Relaxed structures: C6Cl2N2S4

In C6Cl2N2S4, every N atom was replaced by P, As or Sb. Each began in the structure of C6Cl2N2S4, and the atoms and the lattice relaxed within its symmetry.

C6Cl2P2S4 (P21/c), relaxed in rVV10:
{"group": "P2_1/c", "cell": {"a": 3.908, "b": 8.701, "c": 16.477, "beta": 101.61}, "sites": [["C", "4e", 0.0425, 0.5992, 0.935], ["C", "4e", 0.1237, 0.5479, 0.0848], ["C", "4e", 0.1577, 0.6433, 0.0166], ["Cl", "4e", 0.3503, 0.6753, 0.5372], ["P", "4e", 0.2966, 0.6043, 0.1869], ["S", "4e", 0.0959, 0.7245, 0.8549], ["S", "4e", 0.116, 0.0856, 0.747]]}

C6Cl2As2S4 (P21/c), relaxed in rVV10:
{"group": "P2_1/c", "cell": {"a": 3.527, "b": 8.294, "c": 19.926, "beta": 99.67}, "sites": [["As", "4e", 0.2041, 0.584, 0.1671], ["C", "4e", 0.018, 0.6259, 0.9526], ["C", "4e", 0.0996, 0.5304, 0.071], ["C", "4e", 0.1182, 0.6521, 0.0228], ["Cl", "4e", 0.2701, 0.6554, 0.5519], ["S", "4e", 0.0399, 0.7124, 0.3965], ["S", "4e", 0.175, 0.1791, 0.6972]]}

C6Cl2Sb2S4 (P21/c), unstable to distortion according to a learned potential, relaxed in rVV10:
{"group": "P2_1/c", "cell": {"a": 3.608, "b": 10.997, "c": 16.309, "beta": 100.7}, "sites": [["C", "4e", 0.0432, 0.5446, 0.0829], ["C", "4e", 0.0809, 0.1195, 0.4859], ["C", "4e", 0.1247, 0.0786, 0.5688], ["Cl", "4e", 0.1902, 0.2281, 0.9675], ["S", "4e", 0.2335, 0.0921, 0.7586], ["S", "4e", 0.291, 0.1835, 0.6488], ["Sb", "4e", 0.131, 0.6204, 0.2071]]}
